Computed properties of LiCa2RuO6 (I4/m)

This crystal was modelled from LiSr2RuO6 (I4/m) by replacing Sr by Ca.

Our DFT code relaxed the cell in r2SCAN, with our DFT code's soft PAW datasets, plane waves to 500 eV, Gaussian smearing of 0.1 eV. A copy was also relaxed with the hybrid HSE06 (our DFT code).

Computing times, on virtual CPUs of a shared AMD EPYC server
Method | k-points | One run
r2SCAN (our DFT code) | 8×8×8 | 86 s on 1 CPU
r2SCAN+SOC (VASP) | 8×8×8 | not given
r2SCAN (our DFT code, second run) | 8×8×8 | 49 s on 1 CPU
HSE06 (our DFT code) | 8×8×8 | 53 s on 12 CPUs
PBEsol+DMFT (w2dynamics) | 8×8×8 | not given
One run is the wall time to compute the 10-atom cell from scratch, at fixed geometry with those k-points, plus any analysis of its bands, orbitals and charges, which differs between methods. DMFT's k-points and times are for primitive cells, which can have fewer atoms, and one run covers its bands and all the iterations of its loop.

A machine-learned potential finds that this structure, once disturbed, distorts and gains at least 7 meV per atom. r2SCAN tends to overstate a metal's moments. HSE06 tends to make a metal's bands too wide and its moments too large, so a GGA is often nearer to measurement. The density of states is a broadened average over interpolated bands, and can be 20% or more from the value at the Fermi level itself. Bulk LiCa2RuO6 was computed with parallel spins. At its relaxed geometry under PBEsol, the lower of two antiparallel starts ends within 15 meV per magnetic atom, so the true order is left open. That test may not hold for r2SCAN, which finds much larger moments.

Formation energy (eV/atom): r2SCAN gives −2.039, HSE06 gives −1.747
Spin moment per atom (μB): r2SCAN gives 0.10, HSE06 gives 0.10
Volume per atom (Å³): r2SCAN gives 10.98, HSE06 gives 11.01
Density of states at E_F (states/eV per atom): r2SCAN gives 0.32, HSE06 gives 0.23

It has no band gap in r2SCAN, and the states at the Fermi level are mainly O p and Ru d. It has none in HSE06 either. Dynamical mean-field theory (PBEsol+DMFT in w2dynamics; U = 4.8 eV and J = 0.62 eV on Ru d; a static U of 8 eV on O p) describes the paramagnet at 600 K. Such results depend on U and J, and some true Mott insulators stay metals. The paramagnet is a Fermi liquid. It has a mass enhancement of 1.3 and no large unscreened d moment.

At 0 K, r2SCAN finds a vibration that is very soft or unstable.

The crystal is tetragonal (I4/m). Its primitive cell in JSON:
{"lattice_angstrom": [[-2.6373, 2.6373, 3.9477], [2.6373, -2.6373, 3.9477], [2.6373, 2.6373, -3.9477]], "species": ["Li", "O", "O", "O", "O", "O", "O", "Ca", "Ca", "Ru"], "fractional": [[0.0, 0.0, 0.0], [0.2595, 0.2595, 0.0], [0.7405, 0.7405, 0.0], [0.327, 0.1921, 0.5191], [0.673, 0.8079, 0.4809], [0.1921, 0.673, 0.8651], [0.8079, 0.327, 0.1349], [0.75, 0.25, 0.5], [0.25, 0.75, 0.5], [0.5, 0.5, 0.0]]}